Relaxed structures: NiIn4Ag

Biaxial strain was applied to NiIn4Ag in the (001) plane. Positive strain is tensile. Indices refer to the conventional cell of the ordered crystal (P4/mmm). The atoms and the rest of the lattice relaxed, so that the only stress is the imposed one.

NiIn4Ag (P4/mmm), +0.5% biaxial strain in the (001) plane, relaxed in r2SCAN (VASP):
{"group": "P4/mmm", "cell": {"a": 3.133, "c": 12.666}, "sites": [["Ag", "1d", 0.5, 0.5, 0.5], ["In", "2g", 0, 0, 0.3336], ["In", "2h", 0.5, 0.5, 0.1259], ["Ni", "1a", 0, 0, 0]]}

NiIn4Ag (P4/mmm), +0.5% biaxial strain in the (001) plane, relaxed in PBEsol (VASP):
{"group": "P4/mmm", "cell": {"a": 3.116, "c": 12.473}, "sites": [["Ag", "1d", 0.5, 0.5, 0.5], ["In", "2g", 0, 0, 0.3351], ["In", "2h", 0.5, 0.5, 0.1274], ["Ni", "1a", 0, 0, 0]]}

NiIn4Ag (P4/mmm), +1% biaxial strain in the (001) plane, relaxed in r2SCAN (VASP):
{"group": "P4/mmm", "cell": {"a": 3.149, "c": 12.616}, "sites": [["Ag", "1d", 0.5, 0.5, 0.5], ["In", "2g", 0, 0, 0.334], ["In", "2h", 0.5, 0.5, 0.1258], ["Ni", "1a", 0, 0, 0]]}

NiIn4Ag (P4/mmm), +1% biaxial strain in the (001) plane, relaxed in PBEsol (VASP):
{"group": "P4/mmm", "cell": {"a": 3.132, "c": 12.423}, "sites": [["Ag", "1d", 0.5, 0.5, 0.5], ["In", "2g", 0, 0, 0.3355], ["In", "2h", 0.5, 0.5, 0.1273], ["Ni", "1a", 0, 0, 0]]}

NiIn4Ag (P4/mmm), +1.5% biaxial strain in the (001) plane, relaxed in r2SCAN (VASP):
{"group": "P4/mmm", "cell": {"a": 3.164, "c": 12.57}, "sites": [["Ag", "1d", 0.5, 0.5, 0.5], ["In", "2g", 0, 0, 0.3344], ["In", "2h", 0.5, 0.5, 0.1257], ["Ni", "1a", 0, 0, 0]]}

NiIn4Ag (P4/mmm), +1.5% biaxial strain in the (001) plane, relaxed in PBEsol (VASP):
{"group": "P4/mmm", "cell": {"a": 3.147, "c": 12.375}, "sites": [["Ag", "1d", 0.5, 0.5, 0.5], ["In", "2g", 0, 0, 0.3359], ["In", "2h", 0.5, 0.5, 0.1272], ["Ni", "1a", 0, 0, 0]]}

NiIn4Ag (P4/mmm), +1.5% biaxial strain in the (001) plane, other dimensions held, relaxed in r2SCAN (VASP):
{"group": "P4/mmm", "cell": {"a": 3.164, "c": 12.716}, "sites": [["Ag", "1d", 0.5, 0.5, 0.5], ["In", "2g", 0, 0, 0.3343], ["In", "2h", 0.5, 0.5, 0.1249], ["Ni", "1a", 0, 0, 0]]}

NiIn4Ag (P4/mmm), +1.5% biaxial strain in the (001) plane, other dimensions held, relaxed in PBEsol (VASP):
{"group": "P4/mmm", "cell": {"a": 3.147, "c": 12.528}, "sites": [["Ag", "1d", 0.5, 0.5, 0.5], ["In", "2g", 0, 0, 0.3359], ["In", "2h", 0.5, 0.5, 0.1264], ["Ni", "1a", 0, 0, 0]]}
